Relaxed structures: SrMgSn2Se4

Biaxial strain was applied to SrMgSn2Se4 in the (100) plane. Positive strain is tensile. Indices refer to the conventional cell of the ordered crystal (Cmmm). On the tetragonal axes of the simpler crystal in which Mg and Sr aren't told apart, (100) is of the type {100}. The atoms and the rest of the lattice relaxed, so that the only stress is the imposed one.

SrMgSn2Se4 (Cmmm), unstable to distortion according to a learned potential, relaxed in LDA (GPAW):
{"group": "Cmmm", "cell": {"a": 8.261, "b": 11.665, "c": 4.133}, "sites": [["Mg", "2c", 0, 0.5, 0.5], ["Se", "4g", 0.2279, 0.5, 0], ["Se", "4j", 0, 0.2613, 0.5], ["Sn", "4e", 0.25, 0.25, 0], ["Sr", "2d", 0, 0, 0.5]]}

SrMgSn2Se4 (Cmmm), unstable to distortion according to a learned potential, relaxed in r2SCAN-L (VASP):
{"group": "Cmmm", "cell": {"a": 8.427, "b": 11.9, "c": 4.217}, "sites": [["Mg", "2c", 0, 0.5, 0.5], ["Se", "4g", 0.2272, 0.5, 0], ["Se", "4j", 0, 0.2625, 0.5], ["Sn", "4e", 0.25, 0.25, 0], ["Sr", "2d", 0, 0, 0.5]]}

SrMgSn2Se4 (Cmmm), unstable to distortion according to a learned potential, relaxed in LAK (VASP):
{"group": "Cmmm", "cell": {"a": 8.564, "b": 12.088, "c": 4.281}, "sites": [["Mg", "2c", 0, 0.5, 0.5], ["Se", "4g", 0.2283, 0.5, 0], ["Se", "4j", 0, 0.2629, 0.5], ["Sn", "4e", 0.25, 0.25, 0], ["Sr", "2d", 0, 0, 0.5]]}

SrMgSn2Se4 (Cmmm), -1.5% biaxial strain in the (100) plane, relaxed in r2SCAN (VASP):
{"group": "Cmmm", "cell": {"a": 8.523, "b": 11.72, "c": 4.148}, "sites": [["Mg", "2c", 0, 0.5, 0.5], ["Se", "4g", 0.2277, 0.5, 0], ["Se", "4j", 0, 0.2624, 0.5], ["Sn", "4e", 0.25, 0.25, 0], ["Sr", "2d", 0, 0, 0.5]]}

SrMgSn2Se4 (Cmmm), -1.5% biaxial strain in the (100) plane, relaxed in PBEsol (VASP):
{"group": "Cmmm", "cell": {"a": 8.439, "b": 11.611, "c": 4.113}, "sites": [["Mg", "2c", 0, 0.5, 0.5], ["Se", "4g", 0.2281, 0.5, 0], ["Se", "4j", 0, 0.2618, 0.5], ["Sn", "4e", 0.25, 0.25, 0], ["Sr", "2d", 0, 0, 0.5]]}

SrMgSn2Se4 (Cmmm), -1.5% biaxial strain in the (100) plane, relaxed in LDA (GPAW):
{"group": "Cmmm", "cell": {"a": 8.354, "b": 11.49, "c": 4.071}, "sites": [["Mg", "2c", 0, 0.5, 0.5], ["Se", "4g", 0.2282, 0.5, 0], ["Se", "4j", 0, 0.2618, 0.5], ["Sn", "4e", 0.25, 0.25, 0], ["Sr", "2d", 0, 0, 0.5]]}

SrMgSn2Se4 (Cmmm), -1.5% biaxial strain in the (100) plane, relaxed in r2SCAN-L (VASP):
{"group": "Cmmm", "cell": {"a": 8.52, "b": 11.72, "c": 4.154}, "sites": [["Mg", "2c", 0, 0.5, 0.5], ["Se", "4g", 0.2274, 0.5, 0], ["Se", "4j", 0, 0.2628, 0.5], ["Sn", "4e", 0.25, 0.25, 0], ["Sr", "2d", 0, 0, 0.5]]}

SrMgSn2Se4 (Cmmm), +1.5% biaxial strain in the (100) plane, relaxed in r2SCAN (VASP):
{"group": "Cmmm", "cell": {"a": 8.342, "b": 12.077, "c": 4.274}, "sites": [["Mg", "2c", 0, 0.5, 0.5], ["Se", "4g", 0.2275, 0.5, 0], ["Se", "4j", 0, 0.2618, 0.5], ["Sn", "4e", 0.25, 0.25, 0], ["Sr", "2d", 0, 0, 0.5]]}

SrMgSn2Se4 (Cmmm), +1.5% biaxial strain in the (100) plane, relaxed in PBEsol (VASP):
{"group": "Cmmm", "cell": {"a": 8.26, "b": 11.964, "c": 4.238}, "sites": [["Mg", "2c", 0, 0.5, 0.5], ["Se", "4g", 0.2278, 0.5, 0], ["Se", "4j", 0, 0.2611, 0.5], ["Sn", "4e", 0.25, 0.25, 0], ["Sr", "2d", 0, 0, 0.5]]}

SrMgSn2Se4 (Cmmm), +1.5% biaxial strain in the (100) plane, relaxed in LDA (GPAW):
{"group": "Cmmm", "cell": {"a": 8.173, "b": 11.84, "c": 4.195}, "sites": [["Mg", "2c", 0, 0.5, 0.5], ["Se", "4g", 0.2279, 0.5, 0], ["Se", "4j", 0, 0.261, 0.5], ["Sn", "4e", 0.25, 0.25, 0], ["Sr", "2d", 0, 0, 0.5]]}

SrMgSn2Se4 (Cmmm), +1.5% biaxial strain in the (100) plane, relaxed in r2SCAN-L (VASP):
{"group": "Cmmm", "cell": {"a": 8.337, "b": 12.077, "c": 4.28}, "sites": [["Mg", "2c", 0, 0.5, 0.5], ["Se", "4g", 0.2272, 0.5, 0], ["Se", "4j", 0, 0.2623, 0.5], ["Sn", "4e", 0.25, 0.25, 0], ["Sr", "2d", 0, 0, 0.5]]}

SrMgSn2Se4 (Cmmm), +3% biaxial strain in the (100) plane, relaxed in r2SCAN (VASP):
{"group": "Cmmm", "cell": {"a": 8.264, "b": 12.255, "c": 4.337}, "sites": [["Mg", "2c", 0, 0.5, 0.5], ["Se", "4g", 0.2276, 0.5, 0], ["Se", "4j", 0, 0.2616, 0.5], ["Sn", "4e", 0.25, 0.25, 0], ["Sr", "2d", 0, 0, 0.5]]}

SrMgSn2Se4 (Cmmm), +3% biaxial strain in the (100) plane, relaxed in PBEsol (VASP):
{"group": "Cmmm", "cell": {"a": 8.164, "b": 12.141, "c": 4.301}, "sites": [["Mg", "2c", 0, 0.5, 0.5], ["Se", "4g", 0.2278, 0.5, 0], ["Se", "4j", 0, 0.2608, 0.5], ["Sn", "4e", 0.25, 0.25, 0], ["Sr", "2d", 0, 0, 0.5]]}

SrMgSn2Se4 (Cmmm), +3% biaxial strain in the (100) plane, relaxed in LDA (GPAW):
{"group": "Cmmm", "cell": {"a": 8.05, "b": 12.015, "c": 4.257}, "sites": [["Mg", "2c", 0, 0.5, 0.5], ["Se", "4g", 0.2277, 0.5, 0], ["Se", "4j", 0, 0.2603, 0.5], ["Sn", "4e", 0.25, 0.25, 0], ["Sr", "2d", 0, 0, 0.5]]}

SrMgSn2Se4 (Cmmm), +3% biaxial strain in the (100) plane, relaxed in r2SCAN-L (VASP):
{"group": "Cmmm", "cell": {"a": 8.258, "b": 12.255, "c": 4.343}, "sites": [["Mg", "2c", 0, 0.5, 0.5], ["Se", "4g", 0.2274, 0.5, 0], ["Se", "4j", 0, 0.2621, 0.5], ["Sn", "4e", 0.25, 0.25, 0], ["Sr", "2d", 0, 0, 0.5]]}

SrMgSn2Se4 (Cmmm), +3% biaxial strain in the (100) plane, relaxed in LAK (VASP):
{"group": "Cmmm", "cell": {"a": 8.408, "b": 12.449, "c": 4.41}, "sites": [["Mg", "2c", 0, 0.5, 0.5], ["Se", "4g", 0.2283, 0.5, 0], ["Se", "4j", 0, 0.2618, 0.5], ["Sn", "4e", 0.25, 0.25, 0], ["Sr", "2d", 0, 0, 0.5]]}

SrMgSn2Se4 (Cmmm), +3% biaxial strain in the (100) plane, other dimensions held, relaxed in r2SCAN (VASP):
{"group": "Cmmm", "cell": {"a": 8.436, "b": 12.255, "c": 4.337}, "sites": [["Mg", "2c", 0, 0.5, 0.5], ["Se", "4g", 0.2278, 0.5, 0], ["Se", "4j", 0, 0.2617, 0.5], ["Sn", "4e", 0.25, 0.25, 0], ["Sr", "2d", 0, 0, 0.5]]}

SrMgSn2Se4 (Cmmm), +3% biaxial strain in the (100) plane, other dimensions held, relaxed in PBEsol (VASP):
{"group": "Cmmm", "cell": {"a": 8.346, "b": 12.141, "c": 4.301}, "sites": [["Mg", "2c", 0, 0.5, 0.5], ["Se", "4g", 0.228, 0.5, 0], ["Se", "4j", 0, 0.261, 0.5], ["Sn", "4e", 0.25, 0.25, 0], ["Sr", "2d", 0, 0, 0.5]]}

SrMgSn2Se4 (Cmmm), +3% biaxial strain in the (100) plane, other dimensions held, relaxed in LDA (GPAW):
{"group": "Cmmm", "cell": {"a": 8.26, "b": 12.015, "c": 4.257}, "sites": [["Mg", "2c", 0, 0.5, 0.5], ["Se", "4g", 0.2282, 0.5, 0], ["Se", "4j", 0, 0.2607, 0.5], ["Sn", "4e", 0.25, 0.25, 0], ["Sr", "2d", 0, 0, 0.5]]}

SrMgSn2Se4 (Cmmm), +3% biaxial strain in the (100) plane, other dimensions held, relaxed in r2SCAN-L (VASP):
{"group": "Cmmm", "cell": {"a": 8.426, "b": 12.255, "c": 4.343}, "sites": [["Mg", "2c", 0, 0.5, 0.5], ["Se", "4g", 0.2276, 0.5, 0], ["Se", "4j", 0, 0.2622, 0.5], ["Sn", "4e", 0.25, 0.25, 0], ["Sr", "2d", 0, 0, 0.5]]}
